Relaxed structures from a DFT study of Sc on Si's site in Si3N4 (P63/m)

They can include metastable forms, forms that only their symmetry keeps from distorting, and reference structures, such as a clean host or a free molecule. Many lattices were held, and may come from another functional.

A supercell with the defect (48 N, 1 Sc and 35 Si atoms, charge -1), relaxed in r2SCAN:
84
Lattice="3.8027 -6.5864 5.8111 -7.6053 0 5.8111 -3.8027 -6.5864 -5.8111" pbc="T T T"
N -2.795 -8.749 -2.177
N -2.416 -4.588 -2.179
N -6.282 -6.437 -2.13
Si -4.038 -3.948 -2.109
N -1.176 -11.047 -0.986
Si -3.581 -9.288 -0.726
N -5.163 -8.561 -0.712
N -8.999 -6.808 -0.743
N -1.468 -6.758 -0.735
Si -6.219 -5.444 -0.711
Si -1.592 -5.038 -0.729
N -1.382 -1.952 -0.737
N -4.8 -4.453 -0.645
Sc -0.345 -10.486 0.73
N -7.601 -8.777 0.712
N -2.735 -8.814 0.729
N 0.035 -8.536 0.74
Si -6.009 -8.107 0.734
Si -8.981 -7.727 0.727
Si -1.388 -7.676 0.732
N -6.205 -6.388 0.747
N -2.402 -4.579 0.739
N -3.801 -2.193 0.734
Si -2.211 -1.502 0.724
Si -3.998 -3.913 0.76
Si -2.494 -12.054 2.239
Si -5.433 -11.664 2.172
N -3.856 -10.993 2.165
Si -3.587 -9.288 2.182
N -5.168 -8.555 2.181
N -8.993 -6.805 2.197
N -1.483 -6.762 2.199
Si -6.216 -5.436 2.19
Si 1.393 -5.411 2.167
Si -9.172 -5.075 2.178
Si -1.586 -5.044 2.192
N -7.577 -4.389 2.215
N -4.809 -4.426 2.19
N 0.006 -4.375 2.185
Si -7.394 -2.676 2.182
Si 0.212 -2.658 2.18
N -1.376 -1.957 2.182
N -1.172 -11.062 2.441
N -6.241 -11.211 3.626
Si -7.837 -10.509 3.572
N -7.603 -8.786 3.635
N -2.797 -8.759 3.631
Si -6.011 -8.11 3.641
Si 1.561 -8.134 3.607
Si -8.987 -7.743 3.646
Si -1.393 -7.749 3.626
N -6.193 -6.382 3.641
N 1.306 -6.43 3.573
N -2.43 -4.598 3.638
Si -4.012 -3.911 3.622
N -6.584 -2.168 3.631
N -3.803 -2.211 3.614
Si -2.216 -1.543 3.648
Si -5.175 -1.162 3.626
N -0.026 -8.812 3.651
Si 1.313 -5.466 5.02
Si -5.372 -11.666 5.08
N -3.777 -10.978 5.05
Si -3.592 -9.267 5.081
N -5.161 -8.54 5.086
N -1.428 -6.802 5.083
Si -6.215 -5.404 5.074
Si -1.621 -5.079 5.086
N -7.602 -4.372 5.09
N -4.828 -4.378 5.053
N -0.048 -4.406 5.085
Si -7.399 -2.654 5.082
N -6.103 -11.264 6.535
N -2.781 -8.775 6.537
Si -5.986 -8.034 6.534
Si -1.387 -7.751 6.534
N 1.399 -6.364 6.534
N -6.105 -6.31 6.52
N -2.46 -4.635 6.526
Si -4.022 -3.901 6.5
N -6.593 -2.151 6.536
N -4.823 -4.386 7.926
N -5.161 -8.541 7.984
N -1.42 -6.801 7.982

A supercell with the defect (120 N, 1 Sc and 89 Si atoms, charge -1), relaxed in r2SCAN:
210
Lattice="0 -13.1728 0 -11.408 -6.5864 0 0 0 -14.5277" pbc="T T T"
N -9.906 -17.851 -13.801
N -6.583 -15.364 -13.801
N -3.802 -15.359 -13.801
N -11.365 -15.107 -13.801
Si -9.781 -14.607 -13.801
Si -5.193 -14.334 -13.801
N -9.891 -12.877 -13.801
N -2.406 -12.944 -13.801
N -6.276 -11.226 -13.801
Si -7.833 -10.478 -13.801
Sc -0.343 -10.473 -13.802
N -7.598 -8.77 -13.801
N -2.731 -8.813 -13.801
N -10.394 -8.737 -13.801
Si -6.006 -8.101 -13.801
Si -8.978 -7.724 -13.801
Si -1.385 -7.672 -13.801
N -6.191 -6.377 -13.801
N -2.414 -4.583 -13.801
Si -4.005 -3.904 -13.801
Si -2.212 -1.495 -13.801
Si -5.436 -11.665 -12.35
N -5.163 -8.552 -12.354
N -4.803 -4.424 -12.351
Si -9.173 -18.249 -12.347
Si -7.395 -15.849 -12.344
N -8.959 -15.112 -12.348
N -5.232 -13.388 -12.347
Si -10.014 -11.982 -12.343
Si -2.491 -12.046 -12.288
N -3.86 -10.99 -12.349
N -8.632 -10.945 -12.331
Si -3.582 -9.286 -12.347
Si -11.2 -9.239 -12.347
N -8.985 -6.805 -12.329
N -1.474 -6.757 -12.328
Si -6.213 -5.431 -12.346
Si -1.595 -5.04 -12.34
N -7.579 -4.389 -12.311
N -0.001 -4.371 -12.343
N -1.38 -1.953 -12.343
N -1.174 -11.046 -12.088
N -10.026 -17.788 -10.884
N -6.585 -15.353 -10.889
Si -9.824 -14.694 -10.906
Si -5.188 -14.333 -10.892
N -10.003 -12.96 -10.902
N -6.249 -11.217 -10.887
Si -7.816 -10.485 -10.882
N -10.389 -8.755 -10.888
N -7.591 -8.778 -10.876
N -2.798 -8.756 -10.889
N -0.008 -8.791 -10.88
Si -5.999 -8.106 -10.897
Si -8.977 -7.745 -10.887
Si -1.39 -7.744 -10.899
N -6.18 -6.384 -10.893
N -2.422 -4.592 -10.881
Si -4.018 -3.925 -10.892
N -3.82 -2.217 -10.894
Si -2.233 -1.543 -10.882
N -2.494 -13.021 -10.848
Si -0.23 -10.523 -10.828
Si -9.194 -18.242 -9.441
Si -7.398 -15.851 -9.444
N -8.98 -15.14 -9.447
N -5.225 -13.384 -9.438
Si -10.028 -12.022 -9.444
Si -2.425 -12.032 -9.429
Si -5.395 -11.66 -9.443
N -8.63 -10.995 -9.436
N -3.804 -10.982 -9.438
N -1.013 -11.028 -9.37
Si -11.199 -9.263 -9.441
Si -3.591 -9.267 -9.441
N -5.176 -8.565 -9.439
N -9.007 -6.795 -9.433
N -1.412 -6.795 -9.44
Si -6.224 -5.438 -9.441
Si -1.59 -5.07 -9.439
N -7.601 -4.396 -9.431
N -4.819 -4.426 -9.438
N 0.001 -4.394 -9.437
N -1.379 -1.982 -9.436
N -10.017 -17.788 -7.98
N -11.404 -15.376 -7.981
N -6.588 -15.355 -7.989
Si -9.814 -14.698 -7.992
Si -5.189 -14.334 -7.99
N -9.998 -12.972 -7.991
N -2.409 -12.982 -7.977
N -6.231 -11.208 -7.988
Si -7.816 -10.505 -7.987
Si -0.198 -10.51 -7.965
N -10.391 -8.764 -7.987
N -7.606 -8.79 -7.984
N -2.784 -8.764 -7.988
Si -6.014 -8.115 -7.99
Si -8.985 -7.747 -7.988
Si -1.379 -7.749 -7.991
N -6.193 -6.391 -7.989
N -2.427 -4.622 -7.987
Si -4.012 -3.921 -7.989
N -3.808 -2.205 -7.989
Si -2.216 -1.528 -7.987
Si -9.182 -18.246 -6.537
Si -7.394 -15.854 -6.537
N -8.976 -15.144 -6.537
N -5.218 -13.385 -6.537
Si -10.027 -12.025 -6.537
Si -2.421 -12.027 -6.537
Si -5.393 -11.659 -6.537
N -8.624 -11.006 -6.537
N -3.801 -10.983 -6.538
N -1.016 -11.012 -6.537
Si -11.2 -9.266 -6.537
Si -3.591 -9.266 -6.537
N -5.177 -8.565 -6.537
N -9.009 -6.798 -6.537
N -1.407 -6.798 -6.537
Si -6.218 -5.441 -6.537
Si -1.59 -5.075 -6.537
N -7.593 -4.398 -6.538
N -4.816 -4.423 -6.537
N 0.001 -4.397 -6.538
N -1.378 -1.982 -6.537
N -10.017 -17.788 -5.095
N -11.405 -15.376 -5.093
N -6.588 -15.355 -5.086
Si -9.814 -14.698 -5.083
Si -5.189 -14.334 -5.085
N -9.998 -12.972 -5.084
N -2.409 -12.982 -5.098
N -6.231 -11.208 -5.086
Si -7.816 -10.505 -5.087
Si -0.198 -10.51 -5.11
N -10.391 -8.764 -5.087
N -7.606 -8.79 -5.09
N -2.784 -8.764 -5.087
Si -6.014 -8.115 -5.085
Si -8.985 -7.747 -5.087
Si -1.379 -7.749 -5.084
N -6.193 -6.391 -5.086
N -2.427 -4.622 -5.088
Si -4.012 -3.921 -5.085
N -3.808 -2.205 -5.085
Si -2.216 -1.528 -5.088
N -1.013 -11.028 -3.705
Si -9.194 -18.242 -3.634
Si -7.398 -15.851 -3.631
N -8.98 -15.14 -3.628
N -5.225 -13.384 -3.637
Si -10.028 -12.022 -3.631
Si -2.425 -12.032 -3.646
Si -5.395 -11.66 -3.632
N -8.63 -10.995 -3.639
N -3.804 -10.982 -3.637
Si -11.199 -9.263 -3.634
Si -3.591 -9.267 -3.634
N -5.176 -8.565 -3.636
N -9.007 -6.795 -3.641
N -1.412 -6.795 -3.635
Si -6.224 -5.438 -3.634
Si -1.59 -5.07 -3.635
N -7.601 -4.396 -3.645
N -4.819 -4.426 -3.637
N 0.001 -4.394 -3.638
N -1.379 -1.982 -3.639
N -10.026 -17.788 -2.191
N -6.585 -15.353 -2.186
Si -9.824 -14.694 -2.169
Si -5.188 -14.333 -2.183
N -10.003 -12.96 -2.172
N -2.494 -13.021 -2.227
N -6.249 -11.217 -2.188
Si -7.816 -10.485 -2.193
Si -0.23 -10.523 -2.247
N -10.389 -8.755 -2.187
N -7.591 -8.778 -2.199
N -2.798 -8.756 -2.185
N -0.008 -8.791 -2.195
Si -5.999 -8.106 -2.178
Si -8.977 -7.745 -2.188
Si -1.39 -7.744 -2.176
N -6.18 -6.384 -2.182
N -2.422 -4.592 -2.193
Si -4.018 -3.925 -2.183
N -3.82 -2.217 -2.181
Si -2.233 -1.544 -2.193
N -1.174 -11.046 -0.988
Si -2.491 -12.046 -0.786
N -7.579 -4.389 -0.765
Si -9.173 -18.249 -0.728
Si -7.395 -15.849 -0.731
N -8.959 -15.112 -0.727
N -5.232 -13.388 -0.727
Si -10.014 -11.982 -0.732
Si -5.436 -11.665 -0.724
N -3.86 -10.99 -0.725
N -8.632 -10.945 -0.744
Si -3.582 -9.286 -0.728
Si -11.2 -9.239 -0.728
N -5.163 -8.552 -0.721
N -8.986 -6.805 -0.746
N -1.475 -6.757 -0.747
Si -6.213 -5.431 -0.729
Si -1.595 -5.04 -0.735
N -4.803 -4.424 -0.723
N -0.001 -4.371 -0.732
N -1.38 -1.953 -0.732

A supercell with the defect (48 N, 1 Sc and 35 Si atoms, charge -1), relaxed in HSE06:
84
Lattice="3.7991 -6.5802 5.8041 -7.5982 0 5.8041 -3.7991 -6.5802 -5.8041" pbc="T T T"
N -2.791 -8.744 -2.174
N -2.415 -4.588 -2.177
N -6.276 -6.438 -2.128
Si -4.037 -3.95 -2.106
N -1.175 -11.041 -0.981
Si -3.574 -9.284 -0.725
N -5.157 -8.559 -0.712
N -8.989 -6.805 -0.742
N -1.465 -6.754 -0.735
Si -6.214 -5.445 -0.71
Si -1.591 -5.035 -0.729
N -1.379 -1.956 -0.736
N -4.797 -4.455 -0.644
Sc -0.344 -10.478 0.729
N -7.593 -8.773 0.711
N -2.731 -8.808 0.728
N 0.035 -8.533 0.739
Si -6.003 -8.107 0.733
Si -8.97 -7.723 0.726
Si -1.384 -7.67 0.731
N -6.199 -6.389 0.745
N -2.401 -4.579 0.738
N -3.797 -2.196 0.733
Si -2.209 -1.508 0.723
Si -3.996 -3.913 0.759
Si -2.494 -12.049 2.236
Si -5.428 -11.656 2.17
N -3.852 -10.987 2.162
Si -3.58 -9.284 2.18
N -5.161 -8.552 2.178
N -8.982 -6.802 2.195
N -1.48 -6.758 2.197
Si -6.212 -5.437 2.187
Si 1.39 -5.412 2.165
Si -9.162 -5.073 2.175
Si -1.584 -5.041 2.19
N -7.569 -4.389 2.212
N -4.805 -4.428 2.187
N 0.006 -4.374 2.183
Si -7.384 -2.678 2.179
Si 0.214 -2.66 2.177
N -1.373 -1.961 2.179
N -1.172 -11.057 2.435
N -6.236 -11.205 3.622
Si -7.832 -10.504 3.568
N -7.595 -8.784 3.63
N -2.792 -8.753 3.627
N -0.026 -8.809 3.647
Si -6.004 -8.109 3.636
Si 1.561 -8.134 3.603
Si -8.976 -7.739 3.641
Si -1.388 -7.744 3.621
N -6.188 -6.382 3.637
N 1.305 -6.43 3.569
N -2.429 -4.598 3.633
Si -4.01 -3.911 3.618
N -6.576 -2.17 3.627
N -3.799 -2.214 3.609
Si -2.213 -1.549 3.644
Si -5.168 -1.163 3.621
N -3.773 -10.972 5.044
Si 1.311 -5.468 5.014
N -4.825 -4.379 5.046
Si -5.366 -11.658 5.074
Si -3.587 -9.262 5.075
N -5.154 -8.537 5.08
N -1.425 -6.798 5.077
Si -6.21 -5.405 5.068
Si -1.619 -5.076 5.08
N -7.595 -4.372 5.084
N -0.048 -4.406 5.079
Si -7.39 -2.656 5.076
N -6.099 -11.258 6.527
N -2.777 -8.77 6.529
Si -5.98 -8.032 6.526
Si -1.383 -7.747 6.525
N 1.396 -6.365 6.526
N -6.099 -6.309 6.512
N -2.458 -4.635 6.519
Si -4.02 -3.902 6.492
N -6.584 -2.153 6.528
N -4.82 -4.387 7.917
N -5.155 -8.538 7.974
N -1.417 -6.797 7.972

A supercell with the defect (48 N, 1 Sc and 35 Si atoms, charge -1), relaxed in PBEsol:
84
Lattice="3.8129 -6.6042 5.8211 -7.6259 0 5.8211 -3.8129 -6.6042 -5.8211" pbc="T T T"
N -2.791 -8.773 -2.181
N -2.429 -4.595 -2.183
N -6.304 -6.471 -2.135
Si -4.06 -3.961 -2.113
N -1.191 -11.078 -0.981
Si -3.575 -9.322 -0.727
N -5.167 -8.597 -0.713
N -9.021 -6.817 -0.743
N -1.466 -6.771 -0.736
Si -6.244 -5.472 -0.713
Si -1.6 -5.045 -0.73
N -1.377 -1.971 -0.738
N -4.823 -4.474 -0.646
Sc -0.363 -10.517 0.731
N -7.621 -8.804 0.712
N -2.73 -8.842 0.73
N 0.037 -8.577 0.742
Si -6.02 -8.145 0.735
Si -8.996 -7.742 0.728
Si -1.382 -7.696 0.733
N -6.227 -6.421 0.747
N -2.414 -4.587 0.741
N -3.81 -2.204 0.736
Si -2.211 -1.524 0.725
Si -4.02 -3.926 0.762
Si -2.51 -12.102 2.241
Si -5.453 -11.688 2.176
N -3.867 -11.027 2.166
Si -3.582 -9.321 2.186
N -5.172 -8.59 2.184
N -9.014 -6.814 2.2
N -1.482 -6.775 2.202
Si -6.243 -5.465 2.193
Si 1.391 -5.44 2.173
Si -9.205 -5.079 2.181
Si -1.592 -5.051 2.196
N -7.6 -4.405 2.218
N -4.834 -4.446 2.193
N 0.008 -4.392 2.19
Si -7.4 -2.69 2.186
Si 0.227 -2.672 2.183
N -1.37 -1.977 2.185
N -1.186 -11.095 2.439
N -6.266 -11.236 3.632
Si -7.869 -10.537 3.58
N -7.622 -8.813 3.64
N -2.792 -8.784 3.638
Si 1.572 -8.175 3.614
Si -6.021 -8.147 3.646
Si -1.385 -7.765 3.631
N 1.306 -6.464 3.58
N -6.214 -6.414 3.647
N -2.444 -4.607 3.643
Si -4.035 -3.924 3.628
N -6.589 -2.177 3.637
N -3.813 -2.221 3.619
Si -5.179 -1.158 3.633
N -0.025 -8.842 3.66
Si -9.002 -7.758 3.652
Si -2.215 -1.565 3.655
Si 1.309 -5.497 5.03
Si -5.394 -11.688 5.09
N -3.789 -11.012 5.058
Si -3.589 -9.298 5.09
N -5.166 -8.575 5.095
N -1.426 -6.814 5.092
Si -6.24 -5.434 5.083
Si -1.63 -5.086 5.095
N -7.622 -4.389 5.1
N -4.853 -4.396 5.061
N -0.048 -4.423 5.095
Si -7.405 -2.668 5.091
N -6.138 -11.282 6.546
N -2.776 -8.801 6.548
Si -5.997 -8.075 6.545
Si -1.381 -7.767 6.545
N 1.399 -6.398 6.546
N -6.122 -6.343 6.532
N -2.475 -4.644 6.538
Si -4.045 -3.913 6.511
N -6.598 -2.159 6.547
N -4.848 -4.402 7.941
N -5.166 -8.576 7.998
N -1.419 -6.813 7.995
